Tetragonal PbZrO2Se from first principles

PbZrO2Se was derived from PbTiO2S (P4mm; itself made from PbTiO3 by substitution) by replacing Ti by Zr, then replacing S by Se.

VASP relaxed the cell in PBE, with PBE PAW potentials (O, Se, Zr_sv, Pb_d), a 520 eV cutoff, Gaussian smearing of 0.02 eV. That geometry also served for the hybrid HSE06@PBE (GPAW).

Computing times, on virtual CPUs of a shared server
Method | k-points | One run
PBE (VASP) | 6×6×4 | not given
HSE06@PBE (GPAW) | 3×3×2 | 45 s on 2 CPUs
One run is the wall time to compute the 5-atom cell from scratch, at fixed geometry with those k-points, plus any analysis of its bands, orbitals and charges, which differs between methods.

The HSE06@PBE k-mesh misses a band edge, which was reached by a step of 0.10 eV along the PBE bands. Spin-orbit coupling is left out of the properties listed below, though the crystal holds Pb.

data_PbZrO2Se
_symmetry_space_group_name_H-M 'P4mm'
_symmetry_Int_Tables_number 99
_cell_length_a 4.037
_cell_length_b 4.037
_cell_length_c 6.161
_cell_angle_alpha 90
_cell_angle_beta 90
_cell_angle_gamma 90
loop_
_atom_site_label
_atom_site_fract_x
_atom_site_fract_y
_atom_site_fract_z
O1 0 0.5 0.4755
Se1 0.5 0.5 0.9843
Zr1 0.5 0.5 0.5611
Pb1 0 0 0.1937

Zr has 4 O at 2.09 and 1 Se at 2.61 Å; Pb has 4 O at 2.66 Å.

At 0 K, PBE finds no imaginary vibration at the zone centre.

Property | Method and value
Band gap (eV) | PBE gives 2.22, HSE06@PBE gives 3.03
Formation energy (eV/atom) | PBE gives −2.035
Volume per atom (Å³) | PBE gives 20.08
Mean static permittivity | PBE gives 34.4
Bulk modulus (GPa) | PBE gives 85
Mean electronic permittivity | PBE gives 7.43
Shear modulus (GPa) | PBE gives 31
Debye temperature from elasticity (K) | PBE gives 264
Highest TO phonon at Γ (cm⁻¹) | PBE gives 453

In PBE the gap is indirect; the valence edge is mainly Se p, O p and Pb s; the conduction edge is mainly Zr d.